Crystal record: K2HgSiSe4 (I-4)

K2HgSiSe4 was modelled from K2CdSiSe4 (I-4; itself made from CuInSe2 by substitution) by replacing Cd by Hg.

PBE: plane-wave DFT (our DFT code), gave the structure
HSE06@PBE: hybrid DFT (GPAW), at the PBE geometry
PET-MAD-S 1.6: machine-learned potential, relaxed for itself
MS2: meta-GGA DFT (GPAW), at the PBE geometry

Computing times, on virtual CPUs of a shared Intel Xeon (Granite Rapids) server
Method | k-points | One run
PBE (our DFT code) | 5×5×5 | not given
MS2 (GPAW) | 5×5×5 | 8.3 min on 4 CPUs
HSE06@PBE (GPAW) | 3×3×3 | 2.5 min on 2 CPUs
PET-MAD-S 1.6 | n/a | under 1 s on 1 CPU
One run is the wall time to compute the 8-atom cell from scratch, at fixed geometry with those k-points, plus any analysis of its bands, orbitals and charges, which differs between methods.

Spin-orbit coupling is left out of the properties listed below, though the crystal holds Hg.

The crystal is tetragonal (I-4). Its primitive cell in POSCAR format:
K2HgSiSe4
1.0
0 4.3091 5.3932
0 4.3091 -5.3932
-5.3932 -4.3091 0
Si K Se Hg
1 2 4 1
Direct
0.25 0.75 0.5
0 0 0
0.75 0.25 0.5
0.9063 0.7696 0.4496
0.3201 0.4567 0.5504
0.2304 0.6799 0.1366
0.5433 0.0937 0.8634
0.5 0.5 0

Si has 4 Se at 2.30 Å; Hg has 4 Se at 2.72 Å.

Property | Method and value
Band gap (eV) | PBE gives 1.46, HSE06@PBE gives 2.24, MS2 gives 1.84
Formation energy (eV/atom) | PBE gives −0.765, PET-MAD-S 1.6 gives −0.905
Volume per atom (Å³) | PBE gives 31.33, PET-MAD-S 1.6 gives 30.10
Harmonic-mean electron mass (m_e) | PBE gives 0.308

In PBE the gap is nearly direct; the valence edge is mainly Se p.

At 0 K, PET-MAD-S 1.6 finds almost no stiffness against one strain.